Relaxed structures from a DFT study of Pd on Si's site in Si3N4 (P63/m)

They can include metastable forms and reference structures, such as a clean host or a free molecule. Learned potentials proposed many of the starting structures, and made any amorphous part.

A periodic cell (N48PdSi35, charge -3, net moment 1 μB), relaxed in HSE06:
84
Lattice="3.8028 -6.5866 5.8122 -7.6055 0 5.8122 -3.8028 -6.5866 -5.8122" pbc="T T T"
N -2.851 -8.608 -2.234
N -2.376 -4.58 -2.169
N -6.253 -6.449 -2.149
N -1.72 -10.608 -1.074
Si -3.373 -9.44 -0.765
N -5.115 -8.621 -0.73
N -8.983 -6.793 -0.74
N -1.429 -6.761 -0.722
Si -6.169 -5.449 -0.739
Si -1.578 -5.052 -0.718
N -4.753 -4.455 -0.678
N -1.364 -1.969 -0.729
Pd -0.239 -10.723 0.344
N -7.579 -8.771 0.711
N -2.793 -8.734 0.738
N 0.034 -8.647 0.705
Si -5.954 -8.136 0.698
Si -1.355 -7.751 0.73
Si -8.948 -7.711 0.729
N -6.158 -6.397 0.733
Si -3.979 -3.924 0.742
N -3.796 -2.204 0.727
Si -2.213 -1.506 0.719
N -2.384 -4.593 0.753
Si -2.434 -12.023 2.219
Si -5.437 -11.667 2.186
N -3.852 -11.002 2.159
Si -3.578 -9.293 2.161
N -5.172 -8.575 2.187
N -8.954 -6.776 2.185
N -1.417 -6.779 2.196
Si -6.183 -5.45 2.188
Si 1.429 -5.397 2.212
Si -1.567 -5.064 2.205
Si -9.126 -5.046 2.193
N -4.796 -4.417 2.182
N 0.021 -4.365 2.222
Si -7.375 -2.682 2.192
Si 0.214 -2.633 2.172
N -1.391 -1.984 2.16
N -7.519 -4.39 2.262
N -1.136 -11.049 2.384
N -6.25 -11.222 3.638
Si -0.211 -10.537 3.617
N -2.794 -8.754 3.619
N -7.605 -8.737 3.619
Si -6.006 -8.117 3.642
Si 1.585 -8.133 3.619
Si -1.377 -7.771 3.616
Si -8.987 -7.707 3.634
N 1.387 -6.416 3.626
N -2.478 -4.658 3.63
Si -4.025 -3.908 3.636
N -6.562 -2.165 3.642
N -3.786 -2.214 3.621
Si -5.148 -1.153 3.635
N 0.002 -8.802 3.658
N -6.146 -6.38 3.653
Si -2.172 -1.56 3.666
Si -7.871 -10.447 3.776
N -3.722 -10.984 5.018
Si -5.344 -11.631 5.092
Si -3.577 -9.275 5.072
N -5.142 -8.543 5.085
N -1.46 -6.838 5.086
Si -6.204 -5.425 5.108
Si 1.213 -5.436 5.054
Si -1.722 -5.124 5.106
N -0.192 -4.47 5.13
N -7.584 -4.38 5.12
N -4.831 -4.371 5.089
Si -7.377 -2.662 5.089
N -2.773 -8.791 6.542
Si -6.016 -8.103 6.541
Si -1.381 -7.768 6.539
N 1.388 -6.378 6.523
N -6.572 -2.141 6.532
N -5.931 -11.156 6.563
N -6.11 -6.337 6.562
N -2.517 -4.687 6.558
Si -4.038 -3.892 6.57
N -5.136 -8.538 8
N -1.414 -6.812 7.983
N -4.802 -4.369 8.015

A periodic cell (N48PdSi35, charge -4), relaxed in HSE06:
84
Lattice="3.8028 -6.5866 5.8122 -7.6055 0 5.8122 -3.8028 -6.5866 -5.8122" pbc="T T T"
N -2.881 -8.544 -2.247
N -2.376 -4.583 -2.176
N -6.259 -6.451 -2.139
N -1.788 -10.485 -1.176
Si -3.333 -9.45 -0.774
N -5.117 -8.627 -0.727
N -8.977 -6.8 -0.749
N -1.419 -6.759 -0.722
Si -6.185 -5.449 -0.735
Si -1.575 -5.055 -0.725
N -4.759 -4.464 -0.691
N -1.373 -1.971 -0.719
Pd -0.381 -10.98 0.203
N -7.575 -8.772 0.71
N -2.794 -8.715 0.74
Si -5.949 -8.137 0.7
Si -1.334 -7.753 0.74
Si -8.945 -7.71 0.726
N -6.161 -6.396 0.738
Si -3.987 -3.943 0.735
N -3.814 -2.23 0.728
Si -2.237 -1.523 0.73
N 0.039 -8.621 0.758
N -2.384 -4.596 0.75
Si -2.425 -12.036 2.216
Si -5.405 -11.656 2.175
N -3.823 -10.995 2.163
Si -3.569 -9.286 2.156
N -5.162 -8.562 2.191
N -8.935 -6.776 2.181
N -1.435 -6.767 2.208
Si -6.2 -5.449 2.193
Si 1.447 -5.379 2.238
Si -1.557 -5.055 2.208
Si -9.155 -5.05 2.163
N -7.541 -4.388 2.24
N -4.796 -4.433 2.186
N 0.03 -4.352 2.225
Si -7.386 -2.678 2.191
Si 0.21 -2.617 2.175
N -1.406 -2 2.165
N -1.106 -11.081 2.354
N -6.195 -11.18 3.607
Si -0.209 -10.538 3.597
N -2.79 -8.764 3.625
N -7.593 -8.735 3.619
Si -6.003 -8.112 3.649
Si 1.583 -8.115 3.627
Si -1.381 -7.766 3.62
Si -8.979 -7.709 3.634
N 1.414 -6.397 3.65
N -2.457 -4.641 3.638
Si -4.015 -3.912 3.636
N -6.566 -2.169 3.641
N -3.79 -2.216 3.615
Si -5.151 -1.155 3.63
N 0.001 -8.798 3.668
N -6.149 -6.37 3.662
Si -2.173 -1.562 3.675
Si -7.851 -10.459 3.794
N -3.74 -10.985 5.042
Si -5.376 -11.637 5.085
Si -3.586 -9.275 5.078
N -5.141 -8.526 5.096
N -1.477 -6.841 5.087
Si -6.196 -5.417 5.122
Si 1.332 -5.402 5.104
Si -1.68 -5.119 5.109
N -7.582 -4.373 5.117
N -4.819 -4.367 5.09
Si -7.384 -2.655 5.091
N -0.151 -4.485 5.168
N -6.015 -11.208 6.543
N -2.775 -8.792 6.546
Si -1.38 -7.768 6.538
N -6.574 -2.135 6.53
Si -6.037 -8.087 6.555
N 1.297 -6.425 6.566
N -6.082 -6.31 6.576
N -2.493 -4.676 6.552
Si -4.018 -3.897 6.573
N -5.138 -8.531 8.009
N -1.422 -6.812 7.982
N -4.769 -4.376 8.018

A periodic cell (N48PdSi35, charge -2), relaxed in HSE06:
84
Lattice="3.8028 -6.5866 5.8122 -7.6055 0 5.8122 -3.8028 -6.5866 -5.8122" pbc="T T T"
N -2.795 -8.732 -2.187
N -2.347 -4.536 -2.163
Si -4.004 -4.038 -2.177
N -6.387 -6.477 -2.108
N -1.197 -10.994 -0.931
N -1.502 -6.732 -0.762
Si -3.547 -9.311 -0.732
N -5.145 -8.571 -0.714
N -9.037 -6.778 -0.726
Si -6.24 -5.46 -0.719
Si -1.569 -5.019 -0.726
N -4.797 -4.486 -0.682
N -1.384 -1.974 -0.748
N 0.09 -8.458 0.495
N -7.6 -8.767 0.697
N -2.72 -8.79 0.733
Si -6.001 -8.113 0.728
Si -8.984 -7.71 0.728
Si -1.363 -7.662 0.686
N -2.392 -4.578 0.742
Si -4.005 -3.939 0.733
N -3.811 -2.223 0.712
Si -2.224 -1.534 0.709
N -6.202 -6.394 0.751
Pd -0.372 -10.262 1.05
Si -2.486 -12.138 2.213
Si -5.411 -11.648 2.193
N -3.808 -10.999 2.167
Si -3.575 -9.29 2.171
N -5.154 -8.558 2.176
N -9.001 -6.773 2.183
N -1.453 -6.773 2.18
Si -6.214 -5.441 2.195
Si 1.421 -5.407 2.198
Si -9.176 -5.029 2.169
Si -1.57 -5.05 2.191
N -7.557 -4.384 2.225
N -4.795 -4.447 2.182
N 0.019 -4.377 2.193
Si -7.38 -2.675 2.18
Si 0.213 -2.657 2.181
N -1.385 -1.971 2.179
N -0.98 -11.501 2.441
N -6.23 -11.177 3.637
N -0.033 -8.856 3.586
N -7.602 -8.763 3.586
N -2.759 -8.8 3.613
Si 1.56 -8.15 3.589
Si -6.009 -8.113 3.639
Si -1.374 -7.764 3.607
Si -8.983 -7.723 3.625
N -6.183 -6.379 3.65
N 1.313 -6.441 3.591
N -2.423 -4.611 3.636
Si -4.008 -3.922 3.62
N -6.574 -2.161 3.634
N -3.811 -2.223 3.613
Si -5.166 -1.139 3.64
Si -7.849 -10.49 3.653
Si -2.22 -1.561 3.654
Si 1.359 -5.451 5.049
Si -5.418 -11.615 5.122
N -3.784 -10.982 5.067
Si -3.563 -9.281 5.074
N -5.1 -8.511 5.057
N -1.439 -6.816 5.069
Si -6.193 -5.404 5.089
Si -1.611 -5.086 5.091
N -7.575 -4.371 5.109
N -4.804 -4.383 5.064
N -0.045 -4.417 5.095
Si -7.39 -2.652 5.082
N -2.763 -8.783 6.536
Si -5.937 -8.024 6.499
Si -1.374 -7.751 6.531
N 1.313 -6.426 6.513
N -6.071 -6.296 6.54
N -2.441 -4.629 6.539
Si -4.011 -3.897 6.527
N -6.591 -2.149 6.54
N -6.105 -11.127 6.568
N -5.142 -8.527 7.97
N -1.421 -6.796 7.983
N -4.803 -4.377 7.96

A periodic cell (N48PdSi35), relaxed in HSE06:
84
Lattice="3.8028 -6.5866 5.8122 -7.6055 0 5.8122 -3.8028 -6.5866 -5.8122" pbc="T T T"
N -2.761 -8.778 -2.18
N -2.401 -4.556 -2.172
Si -4.037 -4.001 -2.18
N -6.306 -6.449 -2.127
N -1.037 -11.235 -0.827
N -1.482 -6.743 -0.756
Si -3.552 -9.312 -0.738
N -5.123 -8.559 -0.702
N -9.044 -6.764 -0.717
Si -6.252 -5.461 -0.714
Si -1.585 -5.012 -0.734
N -4.822 -4.474 -0.708
N -1.386 -1.981 -0.74
N 0.12 -8.447 0.641
N -2.603 -8.895 0.726
N -7.597 -8.767 0.733
Si -5.997 -8.111 0.734
Si -8.986 -7.717 0.727
Si -1.381 -7.613 0.708
N -6.21 -6.394 0.747
N -2.416 -4.59 0.733
Si -4.026 -3.942 0.729
N -3.817 -2.232 0.712
Si -2.226 -1.566 0.725
Pd -0.443 -10.208 0.763
Si -2.49 -12.13 2.202
Si -5.408 -11.659 2.177
N -3.811 -11.009 2.164
Si -3.558 -9.314 2.188
N -5.124 -8.548 2.171
N -9.035 -6.761 2.174
N -1.465 -6.765 2.191
Si -6.236 -5.437 2.188
Si 1.396 -5.408 2.194
Si -9.223 -5.016 2.167
Si -1.59 -5.031 2.19
N -7.603 -4.388 2.193
N -4.82 -4.433 2.186
N 0.007 -4.382 2.185
Si -7.368 -2.68 2.186
Si 0.22 -2.668 2.176
N -1.373 -1.98 2.188
N -1.025 -11.324 2.302
N -6.211 -11.166 3.621
Si -7.813 -10.519 3.649
N -2.749 -8.811 3.622
N -0.028 -8.846 3.563
Si 1.571 -8.152 3.605
Si -5.992 -8.104 3.631
Si -1.375 -7.76 3.623
Si -8.984 -7.722 3.617
N -6.205 -6.38 3.643
N 1.311 -6.436 3.593
N -2.426 -4.596 3.639
Si -4.016 -3.905 3.626
N -6.567 -2.175 3.639
N -3.802 -2.201 3.636
Si -5.173 -1.137 3.645
N -7.6 -8.78 3.659
Si -2.204 -1.554 3.656
Si -5.425 -11.61 5.099
N -3.805 -10.983 5.084
Si -3.557 -9.282 5.082
N -5.1 -8.503 5.059
N -1.424 -6.81 5.075
Si 1.322 -5.528 5.078
Si -6.202 -5.393 5.076
Si -1.609 -5.08 5.088
N -7.592 -4.375 5.094
N -4.812 -4.376 5.076
N -0.012 -4.421 5.092
Si -7.389 -2.657 5.084
N -6.182 -11.033 6.539
N -2.765 -8.782 6.539
Si -5.848 -7.986 6.516
Si -1.372 -7.752 6.538
N 1.303 -6.454 6.538
N -6.075 -6.288 6.535
N -2.441 -4.623 6.536
Si -4.017 -3.899 6.541
N -6.583 -2.164 6.539
N -5.128 -8.516 7.987
N -1.421 -6.798 7.989
N -4.815 -4.388 8.001

A periodic cell (N48PdSi35, charge -1, net moment 1 μB), relaxed in HSE06:
84
Lattice="3.8028 -6.5866 5.8122 -7.6055 0 5.8122 -3.8028 -6.5866 -5.8122" pbc="T T T"
N -2.774 -8.761 -2.183
N -2.377 -4.537 -2.164
Si -4.028 -4.028 -2.152
N -6.353 -6.469 -2.107
N -1.101 -11.075 -0.877
N -1.523 -6.729 -0.767
Si -3.544 -9.313 -0.731
N -5.128 -8.566 -0.704
N -9.047 -6.771 -0.722
Si -6.255 -5.464 -0.707
Si -1.582 -5.012 -0.728
N -4.816 -4.481 -0.676
N -1.387 -1.978 -0.747
N 0.101 -8.436 0.47
N -2.644 -8.862 0.738
N -7.598 -8.768 0.708
Si -5.998 -8.114 0.734
Si -8.986 -7.716 0.726
Si -1.363 -7.636 0.682
N -2.404 -4.579 0.743
Si -4.015 -3.938 0.743
N -3.811 -2.224 0.708
Si -2.221 -1.545 0.717
N -6.211 -6.396 0.756
Pd -0.417 -10.237 0.921
Si -2.484 -12.135 2.222
Si -5.408 -11.655 2.186
N -3.809 -11.008 2.171
Si -3.563 -9.306 2.182
N -5.133 -8.55 2.173
N -9.024 -6.767 2.176
N -1.455 -6.771 2.178
Si -6.229 -5.438 2.196
Si 1.412 -5.41 2.195
Si -9.205 -5.025 2.175
Si -1.577 -5.043 2.191
N -7.586 -4.386 2.207
N -4.81 -4.439 2.191
N 0.015 -4.382 2.191
Si -7.38 -2.675 2.18
Si 0.217 -2.665 2.18
N -1.378 -1.975 2.186
N -1.006 -11.41 2.403
N -0.03 -8.859 3.544
N -6.221 -11.168 3.628
Si -7.826 -10.488 3.642
N -7.599 -8.762 3.594
N -2.749 -8.811 3.619
Si -5.998 -8.106 3.634
Si 1.569 -8.15 3.59
Si -1.375 -7.764 3.606
Si -8.985 -7.719 3.619
N -6.196 -6.377 3.65
N 1.327 -6.433 3.599
N -2.421 -4.606 3.64
Si -4.01 -3.918 3.629
N -6.574 -2.167 3.635
N -3.807 -2.216 3.625
Si -5.17 -1.14 3.642
Si -2.212 -1.561 3.659
Si -5.433 -11.611 5.114
N -3.803 -10.984 5.087
Si -3.559 -9.283 5.078
N -5.093 -8.508 5.052
N -1.424 -6.817 5.067
Si 1.362 -5.479 5.07
Si -6.2 -5.4 5.087
Si -1.601 -5.085 5.089
N -7.586 -4.374 5.103
N -4.809 -4.384 5.073
N -0.019 -4.421 5.094
Si -7.392 -2.655 5.082
N -2.762 -8.784 6.538
Si -5.911 -8.013 6.491
Si -1.373 -7.752 6.533
N 1.328 -6.432 6.53
N -6.079 -6.296 6.541
N -2.436 -4.628 6.536
Si -4.011 -3.9 6.534
N -6.589 -2.158 6.539
N -6.167 -11.092 6.564
N -5.144 -8.526 7.967
N -1.42 -6.798 7.985
N -4.808 -4.382 7.979

A periodic cell (N48PdSi35, charge +1, net moment 1 μB), relaxed in DD-RSH-CAM:
84
Lattice="3.8028 -6.5866 5.8122 -7.6055 0 5.8122 -3.8028 -6.5866 -5.8122" pbc="T T T"
N -2.773 -8.777 -2.179
N -2.401 -4.585 -2.16
N -6.256 -6.419 -2.146
Si -4.004 -3.955 -2.128
N -1.059 -11.195 -0.905
Si -3.579 -9.305 -0.743
N -5.141 -8.553 -0.708
N -9.03 -6.779 -0.726
N -1.444 -6.767 -0.736
Si -6.231 -5.444 -0.714
Si -1.576 -5.03 -0.716
N -4.818 -4.437 -0.69
N -1.385 -1.973 -0.738
Pd -0.359 -10.33 0.736
N -2.659 -8.885 0.727
N -7.598 -8.768 0.737
N 0.088 -8.539 0.721
Si -6.005 -8.102 0.73
Si -8.987 -7.727 0.725
Si -1.44 -7.637 0.726
N -6.2 -6.384 0.738
N -2.414 -4.604 0.738
Si -4.011 -3.926 0.745
N -3.805 -2.216 0.716
Si -2.218 -1.544 0.725
Si -2.508 -12.101 2.196
Si -5.413 -11.668 2.161
N -3.824 -11 2.166
Si -3.583 -9.303 2.193
N -5.146 -8.545 2.174
N -9.026 -6.782 2.184
N -1.45 -6.776 2.193
Si -6.222 -5.433 2.182
Si 1.389 -5.401 2.181
Si -9.194 -5.048 2.199
Si -1.588 -5.037 2.193
N -7.598 -4.39 2.188
N -4.821 -4.415 2.187
N 0.004 -4.38 2.183
Si -7.367 -2.681 2.187
Si 0.213 -2.664 2.173
N -1.375 -1.972 2.183
N -1.041 -11.231 2.349
N -6.213 -11.185 3.61
Si -7.8 -10.514 3.59
N -2.766 -8.798 3.626
N -0.014 -8.819 3.575
Si -5.996 -8.091 3.631
Si 1.583 -8.128 3.616
Si -1.384 -7.759 3.632
Si -8.992 -7.739 3.628
N -6.199 -6.373 3.637
N 1.334 -6.417 3.59
N -2.43 -4.608 3.637
Si -4.012 -3.903 3.626
N -6.575 -2.176 3.637
N -3.796 -2.196 3.638
Si -2.202 -1.541 3.647
Si -5.176 -1.152 3.637
N -7.598 -8.784 3.682
Si -5.399 -11.639 5.066
N -3.8 -10.981 5.08
Si -3.567 -9.277 5.085
N -5.128 -8.516 5.071
N -1.414 -6.812 5.079
Si 1.299 -5.508 5.061
Si -6.207 -5.393 5.068
Si -1.617 -5.085 5.083
N -7.594 -4.375 5.092
N -4.814 -4.383 5.069
N -0.027 -4.416 5.086
Si -7.392 -2.656 5.086
N -6.161 -11.097 6.54
N -2.776 -8.773 6.539
Si -5.841 -7.992 6.532
Si -1.373 -7.755 6.539
N 1.345 -6.417 6.533
N -6.129 -6.314 6.528
N -2.443 -4.628 6.528
Si -4.012 -3.896 6.518
N -6.586 -2.163 6.538
N -5.136 -8.527 7.993
N -1.407 -6.801 7.987
N -4.816 -4.39 7.964

A periodic cell (N48PdSi35, net moment 2 μB), relaxed in DD-RSH-CAM:
84
Lattice="3.8028 -6.5866 5.8122 -7.6055 0 5.8122 -3.8028 -6.5866 -5.8122" pbc="T T T"
N -2.78 -8.763 -2.183
N -2.386 -4.57 -2.156
N -6.294 -6.436 -2.127
Si -4.006 -3.979 -2.119
N -1.108 -11.077 -0.925
Si -3.567 -9.305 -0.739
N -5.14 -8.557 -0.708
N -9.036 -6.78 -0.724
N -1.467 -6.756 -0.748
Si -6.24 -5.45 -0.707
Si -1.573 -5.03 -0.717
N -4.814 -4.454 -0.672
N -1.385 -1.97 -0.74
N 0.074 -8.529 0.594
N -2.667 -8.869 0.733
N -7.597 -8.77 0.716
Si -6.002 -8.106 0.731
Si -8.987 -7.728 0.726
Si -1.405 -7.654 0.706
N -6.205 -6.388 0.748
N -2.407 -4.595 0.742
N -3.804 -2.212 0.717
Si -2.217 -1.53 0.721
Pd -0.354 -10.334 0.836
Si -4.007 -3.925 0.75
Si -2.489 -12.102 2.214
Si -5.408 -11.664 2.174
N -3.817 -11 2.171
Si -3.578 -9.299 2.187
N -5.143 -8.547 2.172
N -9.023 -6.779 2.18
N -1.451 -6.781 2.183
Si -6.219 -5.432 2.19
Si 1.399 -5.409 2.181
Si -9.187 -5.046 2.198
Si -1.58 -5.048 2.192
N -7.587 -4.388 2.2
N -4.81 -4.423 2.191
N 0.009 -4.382 2.185
Si -7.378 -2.677 2.184
Si 0.211 -2.665 2.177
N -1.378 -1.967 2.184
N -1.031 -11.272 2.399
N -6.221 -11.181 3.618
Si -7.815 -10.494 3.596
N -7.596 -8.768 3.618
N -2.765 -8.799 3.625
N -0.018 -8.833 3.575
Si -5.999 -8.098 3.627
Si 1.574 -8.132 3.608
Si -1.381 -7.763 3.622
Si -8.988 -7.734 3.622
N -6.193 -6.375 3.641
N 1.335 -6.42 3.593
N -2.423 -4.61 3.637
Si -4.006 -3.911 3.628
N -6.579 -2.171 3.636
N -3.802 -2.205 3.632
Si -5.175 -1.149 3.639
Si -2.209 -1.546 3.652
Si -5.41 -11.633 5.082
N -3.802 -10.981 5.086
Si -3.572 -9.275 5.083
N -5.126 -8.52 5.065
N -1.419 -6.815 5.075
Si 1.338 -5.474 5.055
Si -6.203 -5.401 5.076
Si -1.607 -5.086 5.086
N -7.587 -4.375 5.098
N -4.809 -4.39 5.069
N -0.026 -4.415 5.089
Si -7.394 -2.657 5.085
N -2.774 -8.777 6.539
Si -5.899 -8.022 6.518
Si -1.377 -7.754 6.535
N 1.363 -6.403 6.531
N -6.127 -6.321 6.529
N -2.436 -4.629 6.532
Si -4.007 -3.9 6.518
N -6.59 -2.161 6.539
N -6.157 -11.126 6.559
N -5.15 -8.535 7.982
N -1.412 -6.802 7.986
N -4.811 -4.392 7.954

A periodic cell (N48PdSi35, charge -1, net moment 3 μB), relaxed in DD-RSH-CAM:
84
Lattice="3.8028 -6.5866 5.8122 -7.6055 0 5.8122 -3.8028 -6.5866 -5.8122" pbc="T T T"
N -2.794 -8.755 -2.176
N -2.386 -4.578 -2.178
N -6.277 -6.43 -2.14
Si -4.009 -3.955 -2.132
N -1.117 -11.111 -0.966
Si -3.588 -9.283 -0.727
N -5.17 -8.563 -0.718
N -8.995 -6.814 -0.741
N -1.466 -6.758 -0.741
Si -6.206 -5.445 -0.718
Si -1.577 -5.037 -0.73
N -4.785 -4.456 -0.667
N -1.381 -1.957 -0.738
Pd -0.298 -10.422 0.727
N -7.597 -8.779 0.716
N -2.763 -8.78 0.727
N 0.032 -8.499 0.735
Si -6.009 -8.107 0.732
Si -8.979 -7.733 0.727
Si -1.419 -7.66 0.73
N -6.192 -6.387 0.743
N -2.393 -4.583 0.737
Si -3.991 -3.921 0.749
N -3.801 -2.204 0.728
Si -2.216 -1.512 0.722
Si -2.472 -12.058 2.216
Si -5.408 -11.665 2.172
N -3.831 -10.989 2.16
Si -3.591 -9.283 2.181
N -5.173 -8.558 2.184
N -8.988 -6.81 2.197
N -1.483 -6.761 2.202
Si -6.203 -5.437 2.19
Si 1.4 -5.41 2.174
Si -9.158 -5.077 2.182
Si -1.578 -5.042 2.193
N -7.562 -4.392 2.216
N -4.793 -4.432 2.188
N 0.013 -4.376 2.185
Si -7.388 -2.68 2.183
Si 0.212 -2.66 2.179
N -1.376 -1.962 2.18
N -1.104 -11.133 2.416
N -6.209 -11.205 3.622
Si -7.808 -10.521 3.591
N -7.602 -8.792 3.646
N -2.793 -8.764 3.628
N -0.021 -8.813 3.634
Si -6.012 -8.112 3.644
Si 1.565 -8.13 3.608
Si -1.388 -7.753 3.626
Si -8.985 -7.75 3.644
N -6.185 -6.383 3.643
N 1.311 -6.423 3.581
N -2.416 -4.596 3.641
Si -4 -3.912 3.625
N -6.581 -2.171 3.633
N -3.8 -2.212 3.614
Si -2.217 -1.537 3.643
Si -5.172 -1.164 3.626
Si 1.33 -5.47 5.042
Si -5.356 -11.67 5.078
N -3.762 -10.981 5.052
Si -3.585 -9.271 5.082
N -5.155 -8.541 5.087
N -1.423 -6.806 5.083
Si -6.203 -5.404 5.076
Si -1.604 -5.079 5.088
N -7.589 -4.374 5.095
N -4.809 -4.386 5.06
N -0.03 -4.403 5.088
Si -7.397 -2.656 5.083
N -6.063 -11.254 6.535
N -2.778 -8.776 6.538
Si -5.964 -8.031 6.535
Si -1.38 -7.755 6.534
N 1.372 -6.386 6.534
N -6.107 -6.311 6.525
N -2.44 -4.633 6.53
Si -4.007 -3.905 6.513
N -6.591 -2.157 6.538
N -4.807 -4.396 7.944
N -5.157 -8.54 7.986
N -1.414 -6.805 7.982

A periodic cell (N48PdSi35, charge -2, net moment 2 μB), relaxed in DD-RSH-CAM:
84
Lattice="3.8028 -6.5866 5.8122 -7.6055 0 5.8122 -3.8028 -6.5866 -5.8122" pbc="T T T"
N -2.807 -8.74 -2.18
N -2.383 -4.589 -2.172
N -6.299 -6.456 -2.13
Si -4.008 -3.955 -2.113
N -1.208 -11.04 -1.079
Si -3.58 -9.297 -0.727
N -5.172 -8.578 -0.716
N -9.002 -6.817 -0.746
N -1.461 -6.772 -0.732
Si -6.188 -5.443 -0.726
Si -1.575 -5.056 -0.728
N -1.376 -1.958 -0.738
N -4.762 -4.466 -0.628
Pd -0.376 -10.589 0.728
N -7.599 -8.781 0.7
N -2.784 -8.778 0.728
N 0.019 -8.576 0.738
Si -6.009 -8.11 0.732
Si -8.979 -7.729 0.727
Si -1.382 -7.715 0.731
N -6.189 -6.389 0.741
N -2.377 -4.59 0.746
N -3.792 -2.204 0.742
Si -2.207 -1.506 0.722
Si -3.974 -3.926 0.767
Si -2.474 -12.049 2.241
Si -5.42 -11.673 2.172
N -3.848 -10.999 2.155
Si -3.589 -9.292 2.183
N -5.176 -8.566 2.181
N -8.992 -6.813 2.2
N -1.476 -6.777 2.197
Si -6.199 -5.445 2.191
Si 1.418 -5.422 2.174
Si -9.162 -5.073 2.172
Si -1.565 -5.063 2.196
N -7.554 -4.403 2.227
N -4.786 -4.443 2.194
N 0.024 -4.385 2.191
Si -7.394 -2.692 2.182
Si 0.214 -2.667 2.181
N -1.376 -1.966 2.183
N -1.174 -11.095 2.53
N -6.219 -11.216 3.623
Si -7.816 -10.509 3.574
N -7.599 -8.785 3.613
N -2.802 -8.753 3.632
Si -6.011 -8.12 3.644
Si 1.562 -8.142 3.602
Si -8.983 -7.753 3.648
Si -1.383 -7.762 3.622
N -6.177 -6.389 3.644
N 1.304 -6.444 3.573
N -2.416 -4.612 3.638
Si -3.999 -3.928 3.625
N -6.582 -2.179 3.632
N -3.804 -2.229 3.611
Si -5.171 -1.172 3.627
N -0.018 -8.817 3.671
Si -2.221 -1.553 3.65
N -3.751 -10.99 5.039
Si 1.331 -5.458 5.016
Si -5.359 -11.663 5.089
Si -3.592 -9.279 5.079
N -5.16 -8.553 5.086
N -1.425 -6.817 5.086
Si -6.203 -5.425 5.086
Si -1.609 -5.092 5.088
N -7.585 -4.385 5.1
N -4.812 -4.399 5.052
N -0.047 -4.414 5.091
Si -7.396 -2.667 5.083
N -6.046 -11.245 6.537
N -2.779 -8.786 6.538
Si -6.018 -8.082 6.536
Si -1.381 -7.767 6.534
N 1.4 -6.372 6.533
N -6.112 -6.337 6.528
N -2.445 -4.642 6.524
Si -4.008 -3.908 6.495
N -6.591 -2.158 6.537
N -4.797 -4.399 7.908
N -5.157 -8.555 7.986
N -1.419 -6.815 7.981

A periodic cell (N48PdSi35, charge -3, net moment 1 μB), relaxed in DD-RSH-CAM:
84
Lattice="3.8028 -6.5866 5.8122 -7.6055 0 5.8122 -3.8028 -6.5866 -5.8122" pbc="T T T"
N -2.841 -8.633 -2.23
N -2.373 -4.584 -2.17
N -6.259 -6.449 -2.148
N -1.679 -10.65 -1.092
Si -3.381 -9.439 -0.763
N -5.124 -8.615 -0.727
N -8.977 -6.805 -0.742
N -1.443 -6.764 -0.726
Si -6.166 -5.443 -0.742
Si -1.577 -5.055 -0.719
N -4.748 -4.454 -0.67
N -1.371 -1.966 -0.732
Pd -0.224 -10.691 0.38
N -7.582 -8.772 0.711
N -2.787 -8.753 0.736
N 0.043 -8.598 0.711
Si -5.962 -8.126 0.699
Si -8.953 -7.715 0.73
Si -1.359 -7.744 0.732
N -6.158 -6.388 0.733
Si -3.973 -3.924 0.745
N -3.796 -2.204 0.73
Si -2.215 -1.5 0.719
N -2.379 -4.592 0.754
Si -2.444 -12.019 2.222
Si -5.446 -11.676 2.189
N -3.867 -11.004 2.16
Si -3.582 -9.296 2.163
N -5.174 -8.569 2.184
N -8.954 -6.788 2.193
N -1.435 -6.78 2.199
Si -6.176 -5.444 2.189
Si 1.43 -5.389 2.207
Si -9.117 -5.057 2.195
Si -1.567 -5.067 2.205
N -4.785 -4.419 2.185
N 0.018 -4.364 2.218
Si -7.381 -2.683 2.19
Si 0.209 -2.634 2.173
N -1.39 -1.974 2.163
N -7.514 -4.391 2.266
N -1.163 -11.042 2.417
N -6.266 -11.238 3.646
Si -0.211 -10.54 3.624
N -2.801 -8.753 3.622
N -7.601 -8.741 3.624
Si -6.005 -8.11 3.642
Si 1.577 -8.132 3.613
Si -1.384 -7.774 3.617
Si -8.988 -7.717 3.636
N 1.374 -6.418 3.614
N -2.466 -4.652 3.634
Si -4.014 -3.908 3.634
N -6.569 -2.168 3.641
N -3.787 -2.216 3.616
Si -5.152 -1.163 3.635
Si -7.876 -10.447 3.75
N -0.003 -8.804 3.657
N -6.148 -6.374 3.653
Si -2.178 -1.555 3.668
N -3.724 -10.984 5.012
Si 1.224 -5.441 5.045
Si -5.338 -11.646 5.094
Si -3.584 -9.275 5.072
N -5.144 -8.536 5.084
N -1.456 -6.839 5.087
Si -6.198 -5.414 5.104
Si -1.708 -5.123 5.106
N -0.176 -4.471 5.122
N -7.586 -4.378 5.117
N -4.824 -4.367 5.082
Si -7.385 -2.66 5.088
N -2.777 -8.792 6.541
Si -6.011 -8.078 6.539
Si -1.384 -7.772 6.539
N 1.386 -6.374 6.521
N -6.579 -2.142 6.532
N -5.91 -11.197 6.564
N -6.094 -6.317 6.557
N -2.51 -4.686 6.555
Si -4.03 -3.89 6.559
N -5.14 -8.538 7.997
N -1.419 -6.82 7.984
N -4.801 -4.36 8
